Relaxed structures: PtNiCu2

One point defect at a time was put into PtNiCu2: Cu vacancy (site 1 of 2); Pt vacancy. The perfect cell has 32 atoms. Its lattice was held, and the atoms relaxed.

PtNiCu2 (I-4m2), relaxed in r2SCAN:
{"group": "I-4m2", "cell": {"a": 3.693, "c": 7.188}, "sites": [["Cu", "2b", 0, 0, 0.5], ["Cu", "2c", 0, 0.5, 0.25], ["Ni", "2a", 0, 0, 0], ["Pt", "2d", 0, 0.5, 0.75]]}

A neutral Cu vacancy (site 1 of 2) in PtNiCu2 (I-4m2), 32-atom cell, spin-polarized, relaxed in r2SCAN:
{"group": "I-4m2", "cell": {"a": 7.386, "c": 14.376}, "sites": [["Cu", "2a", 0, 0, 0], ["Cu", "4f", 0, 0.5, 0.0002], ["Cu", "8h", 0.2488, 0.2512, 0.75], ["Cu", "8i", 0, 0.2483, 0.377], ["Cu", "8i", 0, 0.2517, 0.8749], ["Ni", "2c", 0, 0.5, 0.25], ["Ni", "2d", 0, 0.5, 0.75], ["Ni", "4e", 0, 0, 0.2518], ["Ni", "8g", 0.25, 0.25, 0], ["Pt", "8i", 0, 0.2448, 0.6216], ["Pt", "8i", 0, 0.2496, 0.1255]]}

A neutral Cu vacancy (site 1 of 2) in PtNiCu2 (I-4m2), 32-atom cell, spin-polarized, relaxed in PBEsol:
{"group": "I-4m2", "cell": {"a": 7.342, "c": 14.362}, "sites": [["Cu", "2a", 0, 0, 0], ["Cu", "4f", 0, 0.5, 0.5], ["Cu", "8h", 0.249, 0.251, 0.75], ["Cu", "8i", 0, 0.2485, 0.3773], ["Cu", "8i", 0, 0.2521, 0.8748], ["Ni", "2c", 0, 0.5, 0.25], ["Ni", "2d", 0, 0.5, 0.75], ["Ni", "4e", 0, 0, 0.2514], ["Ni", "8g", 0.2497, 0.2497, 0], ["Pt", "8i", 0, 0.2443, 0.6217], ["Pt", "8i", 0, 0.2498, 0.1253]]}

A neutral Pt vacancy in PtNiCu2 (I-4m2), 32-atom cell, spin-polarized, relaxed in r2SCAN:
{"group": "I-4m2", "cell": {"a": 7.386, "c": 14.376}, "sites": [["Cu", "2a", 0, 0, 0], ["Cu", "2b", 0, 0, 0.5], ["Cu", "4f", 0, 0.5, 0.5007], ["Cu", "8h", 0.2463, 0.2537, 0.75], ["Cu", "8i", 0, 0.2502, 0.125], ["Cu", "8i", 0, 0.2615, 0.6296], ["Ni", "8i", 0, 0.2473, 0.3738], ["Ni", "8i", 0, 0.2508, 0.8744], ["Pt", "2c", 0, 0.5, 0.25], ["Pt", "4e", 0, 0, 0.2496], ["Pt", "8g", 0.2486, 0.2486, 0.5]]}

A neutral Pt vacancy in PtNiCu2 (I-4m2), 32-atom cell, spin-polarized, relaxed in PBEsol:
{"group": "I-4m2", "cell": {"a": 7.342, "c": 14.362}, "sites": [["Cu", "2a", 0, 0, 0], ["Cu", "2b", 0, 0, 0.5], ["Cu", "4f", 0, 0.5, 0.501], ["Cu", "8h", 0.2455, 0.2545, 0.75], ["Cu", "8i", 0, 0.2507, 0.1251], ["Cu", "8i", 0, 0.2618, 0.6291], ["Ni", "8i", 0, 0.2464, 0.374], ["Ni", "8i", 0, 0.2485, 0.8742], ["Pt", "2c", 0, 0.5, 0.25], ["Pt", "4e", 0, 0, 0.2501], ["Pt", "8g", 0.2484, 0.2484, 0.5]]}
